TiRu2CN2 (P-3m1)

TiRu2CN2 was derived from TiNb2CN2 (P-3m1; itself made from NbN by substitution) by replacing Nb by Ru.

Method
Structure relaxed by r2SCAN in a DFT program. Relaxed separately: the hybrid HSEsol.

Computing times, on virtual CPUs of a shared Intel Xeon server
Method | k-points | One run
r2SCAN | 13×13×5 | 29 s on 1 CPU
r2SCAN+SOC | 13×13×5 | 79 s on 1 CPU
HSEsol | 11×11×4 | 64 s on 2 CPUs
HSE06 | 11×11×4 | 77 s on 2 CPUs
One run is the wall time to compute the 6-atom cell from scratch, at fixed geometry with those k-points, plus any analysis of its bands, orbitals and charges, which differs between methods.

A machine-learned potential finds that this structure, once disturbed, distorts and gains at least 103 meV per atom. The formation energy's elemental references include diamond-cubic C. The plasma energy is the unscreened one, from the bands' slopes on the Fermi surface, which was sampled on a fine grid of its own, and not on the k-mesh. It is not the plasmon's energy, which is shifted by transitions between bands. Among metals that have been measured, Drude fits to optical data mostly come within 10% of such values for simple and noble metals. They are up to about 40% lower for transition metals and their compounds, and lower still for strongly correlated ones. The mean over directions is a root mean square. The product ρλ of resistivity and mean free path follows from the Fermi surface alone, which was sampled on a fine grid of its own, and not on the k-mesh. It assumes one mean free path λ for all electrons, and gives neither ρ nor λ by itself. The smaller it is, the less resistivity a thin film's or wire's surfaces add. As a guide to real films it is rough: among metals that have been measured, fits to resistivity against thickness match it for some, and are larger for most, at times tenfold. The mean over directions is a harmonic one. HSEsol tends to make a metal's bands too wide and its moments too large, so a GGA is often nearer to measurement. HSEsol is HSE06's screened hybrid on PBEsol in place of PBE.

Structure
data_TiRu2CN2
_symmetry_space_group_name_H-M 'P-3m1'
_symmetry_Int_Tables_number 164
_cell_length_a 3.158
_cell_length_b 3.158
_cell_length_c 6.88
_cell_angle_alpha 90
_cell_angle_beta 90
_cell_angle_gamma 120
loop_
_atom_site_label
_atom_site_fract_x
_atom_site_fract_y
_atom_site_fract_z
C1 0 0 0.5
N1 0.3333 0.6667 0.1537
Ti1 0 0 0
Ru1 0.6667 0.3333 0.3571

Properties
Property | Method and value
Formation energy (eV/atom) | r2SCAN gives −0.164
Volume per atom (Å³) | r2SCAN gives 9.91, HSEsol gives 9.41
Drude plasma energy (mean over directions), in eV | r2SCAN gives 3.88
Resistivity times mean free path, ρλ (mean over directions), in 10⁻¹⁶ Ω m² | r2SCAN gives 11.40

It has no band gap in r2SCAN, and the states at the Fermi level are mainly Ru d. It has none in HSEsol either.

Stability
At 0 K, PBEsol in a DFT program finds it unstable, with imaginary vibration at the zone centre (down to 299i cm⁻¹).